Relaxed structures: InGa2P3

Films of InGa2P3 with (110) faces were cut to different thicknesses. Each has the bulk's composition, and bare surfaces. Indices refer to the conventional cell of the ordered crystal (Cmc21). The in-plane lattice was held at the bulk's, and all atoms relaxed.

InGa2P3 (Cmc21), relaxed in r2SCAN (VASP):
{"group": "Cmc2_1", "cell": {"a": 3.939, "b": 20.587, "c": 6.501}, "sites": [["Ga", "4a", 0, 0.2751, 0.0026], ["Ga", "4a", 0, 0.3839, 0.5001], ["In", "4a", 0, 0.0571, 0.4977], ["P", "4a", 0, 0.0615, 0.1084], ["P", "4a", 0, 0.2769, 0.632], ["P", "4a", 0, 0.3812, 0.1372]]}

InGa2P3 (Cmc21), relaxed in PBEsol (VASP):
{"group": "Cmc2_1", "cell": {"a": 3.928, "b": 20.517, "c": 6.476}, "sites": [["Ga", "4a", 0, 0.2751, 0.0016], ["Ga", "4a", 0, 0.3839, 0.5008], ["In", "4a", 0, 0.057, 0.4982], ["P", "4a", 0, 0.0615, 0.1088], ["P", "4a", 0, 0.2767, 0.6314], ["P", "4a", 0, 0.3813, 0.1372]]}

The (110) surface of InGa2P3 (Cmc21), 3.9 Å film, relaxed in r2SCAN (VASP):
12
Lattice="6.5009 0 0 0 10.4836 0 0 0 15.9623" pbc="T T F"
P 0.999 8.433 6.42
P 4.253 6.481 6.83
P 0.86 2.018 7.271
Ga 3.111 8.416 7.33
Ga 6.431 6.749 7.562
In 6.306 10.279 7.581
In 3.056 1.687 8.382
Ga 3.181 5.217 8.4
Ga 6.361 3.55 8.633
P 4.111 9.949 8.692
P 1.003 5.485 9.133
P 4.249 3.534 9.542

The (110) surface of InGa2P3 (Cmc21), 3.9 Å film, relaxed in PBEsol (VASP):
12
Lattice="6.4758 0 0 0 10.4443 0 0 0 15.9623" pbc="T T F"
P 0.999 8.404 6.424
P 4.237 6.466 6.811
P 0.859 2.004 7.22
Ga 3.1 8.393 7.365
Ga 6.407 6.723 7.575
In 6.274 10.239 7.594
In 3.036 1.683 8.369
Ga 3.169 5.199 8.387
Ga 6.338 3.529 8.597
P 4.097 9.917 8.742
P 0.999 5.456 9.152
P 4.236 3.518 9.538

The (110) surface of InGa2P3 (Cmc21), 7.7 Å film, relaxed in r2SCAN (VASP):
24
Lattice="6.5009 0 0 0 10.4836 0 0 0 19.8202" pbc="T T F"
P 0.919 8.503 6.228
P 4.171 6.286 6.865
Ga 3.05 8.278 7.041
Ga 6.378 6.781 7.33
P 0.655 2.066 7.464
In 0.116 10.126 8.036
In 3 1.787 8.127
P 4.052 9.985 8.287
Ga 3.359 5.676 8.997
P 0.937 5.614 9.052
Ga 0.08 3.394 9.313
P 4.202 3.505 9.476
P 0.951 9.202 10.344
Ga 3.33 9.314 10.507
Ga 0.109 7.032 10.823
P 4.187 7.094 10.768
P 0.801 2.723 11.534
In 6.251 0.437 11.693
In 3.367 2.582 11.784
P 3.905 0.158 12.356
Ga 3.127 5.926 12.49
Ga 6.3 4.43 12.779
P 0.92 6.422 12.955
P 4.17 4.205 13.592

The (110) surface of InGa2P3 (Cmc21), 7.7 Å film, relaxed in PBEsol (VASP):
24
Lattice="6.4758 0 0 0 10.4443 0 0 0 19.8202" pbc="T T F"
P 0.911 8.49 6.226
P 4.153 6.259 6.86
Ga 3.03 8.249 7.07
P 0.645 2.056 7.445
Ga 6.35 6.78 7.354
In 0.126 10.087 8.055
In 2.977 1.773 8.152
P 4.045 9.947 8.31
Ga 3.35 5.666 8.997
P 0.938 5.592 9.054
Ga 0.086 3.374 9.302
P 4.189 3.499 9.474
P 0.951 9.161 10.346
Ga 3.323 9.286 10.518
Ga 0.112 6.994 10.823
P 4.176 7.068 10.766
P 0.807 2.713 11.51
In 6.215 0.443 11.668
In 3.364 2.573 11.765
P 3.883 0.159 12.375
Ga 3.112 5.88 12.466
Ga 6.268 4.411 12.751
P 0.915 6.401 12.96
P 4.149 4.17 13.595

The (110) surface of InGa2P3 (Cmc21), 11.6 Å film, relaxed in r2SCAN (VASP):
36
Lattice="6.5009 0 0 0 10.4836 0 0 0 23.6781" pbc="T T F"
P 0.891 8.484 6.213
P 4.151 6.283 6.895
Ga 3.021 8.269 7.022
Ga 6.361 6.777 7.348
P 0.615 2.076 7.478
In 0.095 10.127 8.018
In 2.966 1.777 8.083
P 4.033 9.985 8.252
Ga 3.329 5.678 9.027
P 0.913 5.597 9.079
Ga 0.062 3.374 9.363
P 4.187 3.504 9.405
P 0.926 9.203 10.289
Ga 3.292 9.244 10.423
Ga 0.077 7.054 10.79
P 4.167 7.072 10.784
P 0.75 2.718 11.557
In 3.293 2.659 11.647
In 0.042 0.307 12.031
P 4 0.247 12.121
P 0.916 6.377 12.895
Ga 3.328 6.395 12.888
Ga 0.042 4.205 13.255
P 4.176 4.246 13.389
P 0.936 9.945 14.273
Ga 3.313 10.075 14.315
P 4.164 7.852 14.599
Ga 0.078 7.771 14.651
P 0.782 3.464 15.426
In 6.217 1.188 15.595
In 3.345 3.323 15.66
P 3.865 0.889 16.2
Ga 3.11 6.672 16.33
Ga 6.271 5.18 16.656
P 0.901 7.166 16.783
P 4.141 4.965 17.465

The (110) surface of InGa2P3 (Cmc21), 11.6 Å film, relaxed in PBEsol (VASP):
36
Lattice="6.4758 0 0 0 10.4443 0 0 0 23.6781" pbc="T T F"
P 0.88 8.468 6.215
P 4.13 6.254 6.895
Ga 2.999 8.238 7.055
Ga 6.329 6.774 7.376
P 0.605 2.071 7.467
In 0.104 10.091 8.035
In 2.944 1.764 8.114
P 4.026 9.948 8.275
Ga 3.313 5.667 9.031
P 0.91 5.575 9.086
Ga 0.068 3.354 9.362
P 4.173 3.498 9.408
P 0.926 9.169 10.292
Ga 3.287 9.211 10.434
Ga 0.076 7.026 10.79
P 4.152 7.043 10.787
P 0.751 2.704 11.549
In 3.286 2.65 11.643
In 0.049 0.305 12.035
P 3.989 0.25 12.129
P 0.914 6.356 12.891
Ga 3.314 6.373 12.888
Ga 0.049 4.187 13.244
P 4.164 4.229 13.386
P 0.936 9.901 14.27
Ga 3.306 10.045 14.316
Ga 0.075 7.732 14.647
P 4.148 7.824 14.592
P 0.788 3.451 15.403
In 6.182 1.19 15.564
In 3.342 3.308 15.643
P 3.843 0.883 16.211
Ga 3.091 6.624 16.302
Ga 6.237 5.16 16.623
P 0.892 7.145 16.783
P 4.118 4.931 17.463
